Computed properties of TaNbAl2F10 (C2/m)

This crystal was modelled from VAlF5 (Immm) by replacing V by Nb, then replacing 50% of the Nb by Ta in an ordered pattern.

Structure relaxed by r2SCAN in the program VASP. Also run on that structure: LDA (VASP). Relaxed separately: PBEsol (GPAW).

Computing times, on virtual CPUs of a shared Intel Xeon server
Method | k-points | One run
r2SCAN (VASP) | 6×6×5 | not given
r2SCAN (GPAW) | 6×6×5 | 3.8 min on 8 CPUs
PBEsol (GPAW) | 6×6×5 | 1.8 min on 6 CPUs
LDA (VASP) | 6×6×5 | not given
mBEEF (VASP) | 6×6×5 | not given
One run is the wall time to compute the 14-atom cell from scratch, at fixed geometry with those k-points, plus any analysis of its bands, orbitals and charges, which differs between methods.

The cell's proportions changed by 24% as it relaxed. The density of states is a broadened average over interpolated bands, and can be 20% or more from the value at the Fermi level itself. The k-mesh alone changes the proportions of a cell here by 20.9%, so axial ratios and single lattice constants are uncertain by about that much. A review of the runs doubts the density of states, as the average over energy may be far from the value at the Fermi level itself, and can even change the other way.

The crystal is monoclinic (C2/m). Its primitive cell in POSCAR format:
TaNbAl2F10
1.0
2.1721 3.1996 -3.9632
-2.1721 3.1996 3.9632
7.1494 0 -0.6851
F Al Ta Nb
10 2 1 1
Direct
0 0 0.25
0 0 0.75
0.284 0.2931 0.0045
0.2931 0.284 0.4955
0.7069 0.716 0.0045
0.716 0.7069 0.4955
0.7606 0.2394 0.174
0.7648 0.2352 0.6665
0.2394 0.7606 0.326
0.2352 0.7648 0.8335
0.9987 0.0013 0.0014
0.0013 0.9987 0.4986
0.5 0.5 0.25
0.5 0.5 0.75

Formation energy (eV/atom): r2SCAN gives −2.811, PBEsol gives −2.481
Volume per atom (Å³): r2SCAN gives 12.27, PBEsol gives 12.19
Density of states within 0.4 eV of E_F (states/eV per atom): r2SCAN gives 0.83, PBEsol gives 0.90, LDA gives 0.90

It has no band gap in r2SCAN, and the states at the Fermi level are mainly Nb d and Ta d. Local-orbital BLYP in the program SIESTA has no result, as it relaxes the crystal to another structure. The machine-learned potential PET-MAD-S 1.6 has no result, as it relaxes the crystal to another structure.